Computed properties of Y2Sc2AlP5 (Imm2)

This crystal was derived from Y2Sc2AlN5 (Imm2; itself made from ScN by substitution) by replacing N by P.

Method
We optimised the atoms and lattice with plane-wave PBEsol in VASP, keeping the symmetry. We then ran SCAN (VASP) on the result. For comparison we relaxed it with the machine-learned potential PET-OMat-S.

Computing times, on virtual CPUs of a shared server
Method | k-points | One run
PBEsol (VASP) | 10×10×10 | 4.4 min on 8 CPUs
SCAN (VASP) | 10×10×10 | 6.6 min on 8 CPUs
PET-OMat-S | n/a | under 1 s on 1 CPU
One run is the wall time to compute the 10-atom cell from scratch, at fixed geometry with those k-points, plus any analysis of its bands, orbitals and charges, which differs between methods.

The density of states is a broadened average over interpolated bands, and can be 20% or more from the value at the Fermi level itself. The formation energy's elemental references include orthorhombic P.

Structure
The crystal is orthorhombic (Imm2). Its primitive cell in POSCAR format:
Y2Sc2AlP5
1.0
-3.7748 0 0
0 5.437 0
1.8874 -2.7185 -9.4371
P Al Sc Y
5 1 2 2
Direct
0.0061 0.5061 0.0121
0.4117 0.9117 0.8233
0.7938 0.2938 0.5876
0.1953 0.6953 0.3906
0.5932 0.0932 0.1864
0.0023 0.0023 0.0046
0.1948 0.1948 0.3896
0.6002 0.6002 0.2005
0.4022 0.4022 0.8043
0.8005 0.8005 0.601

Stability
At 0 K, PET-OMat-S finds it unstable, with imaginary vibration at the zone centre (down to 117i cm⁻¹).

Properties
Property | Method and value
Formation energy (eV/atom) | PBEsol gives −1.273, PET-OMat-S gives −1.248
Volume per atom (Å³) | PBEsol gives 19.37, PET-OMat-S gives 20.04
Density of states within 0.4 eV of E_F (states/eV per atom) | PBEsol gives 0.17, SCAN gives 0.11

It has no band gap in PBEsol, and the states at the Fermi level are mainly P p, Sc d and Y d.